Crystal record: Ta4Ge3P (C2)

Ta4Ge3P was modelled from TaAs (I41md) by replacing As by Ge, then replacing 25% of the Ge by P in an ordered pattern.

Method
r2SCAN: meta-GGA DFT (our DFT code), gave the structure
PBEsol: plane-wave DFT (our DFT code), relaxed for itself
MACE-MPA-0: machine-learned potential, relaxed for itself

Computing times, on virtual CPUs of a shared AMD EPYC server
Method | k-points | One run
r2SCAN (our DFT code) | 7×8×8 | 2.8 min on 1 CPU
PBEsol (our DFT code) | 7×8×8 | 1.8 min on 1 CPU
OFR2 (VASP) | 7×8×8 | not given
r2SCAN+SOC (our DFT code) | 7×8×8 | 3.3 min on 2 CPUs
MACE-MPA-0 | n/a | under 1 s on 1 CPU
One run is the wall time to compute the 8-atom cell from scratch, at fixed geometry with those k-points, plus any analysis of its bands, orbitals and charges, which differs between methods.

The formation energy's elemental references include orthorhombic P. The density of states is a broadened average over interpolated bands, and can be 20% or more from the value at the Fermi level itself.

Structure
{"space_group": "C2 (No. 5)", "abc_angstrom": [4.852, 11.714, 4.85], "angles": [90, 90.21, 90], "sites": [["P", "2a", 0, 0.5804, 0], ["Ge", "2b", 0, 0.0855, 0.5], ["Ge", "4c", 0.2408, 0.3347, 0.2562], ["Ta", "2a", 0, 0.0037, 0], ["Ta", "2b", 0, 0.5038, 0.5], ["Ta", "4c", 0.2388, 0.744, 0.2394]]}

Properties
Property | Method and value
Formation energy (eV/atom) | r2SCAN gives −0.271, PBEsol gives −0.308, MACE-MPA-0 gives −0.288
Volume per atom (Å³) | r2SCAN gives 17.23, PBEsol gives 16.92, MACE-MPA-0 gives 17.03
Bulk modulus (GPa) | PBEsol gives 181, MACE-MPA-0 gives 163
Density of states within 0.4 eV of E_F (states/eV per atom) | r2SCAN gives 0.65, PBEsol gives 0.69
Shear modulus (GPa) | PBEsol gives 67, MACE-MPA-0 gives 79
Debye temperature from elasticity (K) | PBEsol gives 307, MACE-MPA-0 gives 333

It has no band gap in r2SCAN, and the states at the Fermi level are mainly Ta d.

Stability
At 0 K, r2SCAN finds no imaginary vibration at the zone centre.